Computed properties of PbSnZnSe3 (P3m1)

This crystal was built from PbSnZnTe3 (P3m1; itself made from PbTe by substitution) by replacing Te by Se.

Method
Structure relaxed by rev-vdW-DF2 in the program VASP.

Computing times, on virtual CPUs of a shared server
Method | k-points | One run
rev-vdW-DF2 (VASP) | 12×12×4 | 4.8 min on 1 CPU
One run is the wall time to compute the 6-atom cell from scratch, at fixed geometry with those k-points, plus any analysis of its bands, orbitals and charges, which differs between methods.

The density of states is a broadened average over interpolated bands, and can be 20% or more from the value at the Fermi level itself. The orbitals' densities at the program's own Fermi level add up to more than the rev-vdW-DF2 density of states. Two such values in three are over 10% too low, and some by half.

Structure
The crystal is trigonal (P3m1). Its primitive cell in POSCAR format:
PbSnZnSe3
1.0
4.1213 0 0
-2.0607 3.5692 0
0 0 10.2121
Zn Sn Se Pb
1 1 3 1
Direct
0.3333 0.6667 0.8276
0 0 0.5141
0 0 0.9668
0.6667 0.3333 0.6955
0.3333 0.6667 0.3426
0.6667 0.3333 0.1533

Properties
Method | Formation energy (eV/atom) | Volume per atom (Å³) | Density of states at E_F (states/eV per atom)
rev-vdW-DF2 | −0.457 | 25.04 | 0.04

It has no band gap in rev-vdW-DF2.